Orthorhombic Nb5Co5RuPt from first principles

This crystal was modelled from Nb5Ru6Pt (Immm) by replacing 83.3% of the Ru by Co in an ordered pattern.

How was it computed?
Structure relaxed by r2SCAN in our DFT code. Also run on that structure: the hybrid HSE06 (our DFT code).

Computing times, on virtual CPUs of a shared AMD EPYC server
Method | k-points | One run
r2SCAN (our DFT code) | 8×8×8 | 3.3 min on 6 CPUs
r2SCAN (VASP) | 8×8×8 | not given
r2SCAN (our DFT code, second run) | 8×8×8 | 1.9 min on 4 CPUs
HISS (our DFT code) | 8×8×8 | 5.9 min on 16 CPUs
HSE06 (our DFT code) | 8×8×8 | 6.1 min on 16 CPUs
One run is the wall time to compute the 12-atom cell from scratch, at fixed geometry with those k-points, plus any analysis of its bands, orbitals and charges, which differs between methods.

A machine-learned potential finds that this structure, once disturbed, distorts and gains at least 30 meV per atom. r2SCAN tends to overstate a metal's moments. HSE06 tends to make a metal's bands too wide and its moments too large, so a GGA is often nearer to measurement. The density of states is a broadened average over interpolated bands, and can be 20% or more from the value at the Fermi level itself. Bulk Nb5Co5RuPt was computed with parallel spins. At its relaxed geometry under PBEsol, the lower of two antiparallel starts ends within 15 meV per magnetic atom, so the true order is left open. That test may not hold for r2SCAN, which finds much larger moments.

Where are the atoms?
The crystal is orthorhombic (Imm2). Its primitive cell in extended XYZ format, in Å:
12
Lattice="-4.3142 0 0 0 6.338 0 2.1571 -3.169 -6.3641" pbc="T T T"
Nb 0 6.218 0
Nb -2.157 3.186 -1.931
Nb 0 0.017 -4.434
Nb 0 3.159 -4.131
Nb -2.157 -0.01 -2.233
Co -2.157 4.897 0
Co -2.157 -1.65 -4.242
Co 0 4.856 -2.223
Co -2.157 1.687 -4.141
Co 0 1.519 -2.122
Ru -2.157 1.359 0
Pt 0 3.285 0

What does the calculation predict?
Formation energy (eV/atom): r2SCAN gives −0.156
Spin moment per atom (μB): r2SCAN gives 0.57, HSE06 gives 0.70
Volume per atom (Å³): r2SCAN gives 14.50
Density of states within 0.4 eV of E_F (states/eV per atom): r2SCAN gives 0.70, HSE06 gives 0.53

It has no band gap in r2SCAN, and the states at the Fermi level are mainly Nb d and Co d. It has none in HISS or HSE06 either. PBEsol in our DFT code disagrees on the spin moment per atom, giving 0.05 μB. The machine-learned potential SevenNet-0 has no result, as it relaxes the crystal to another structure.

What is known of its stability?
At 0 K, PBEsol in our DFT code finds a vibration that is very soft or unstable.